Relaxed structures: MgGeO3

In MgGeO3 at 3 GPa, every Ge atom was replaced by Zr or Sn. Each began in the structure of MgGeO3, and the atoms and the lattice relaxed at 3 GPa within its symmetry.

MgZrO3 (R-3), at 3 GPa, relaxed in PBEsol (VASP):
{"group": "R-3", "cell": {"a": 5.3, "c": 13.941}, "sites": [["Mg", "6c", 0, 0, 0.3549], ["O", "18f", 0.0019, 0.2997, 0.7508], ["Zr", "6c", 0, 0, 0.1408]]}
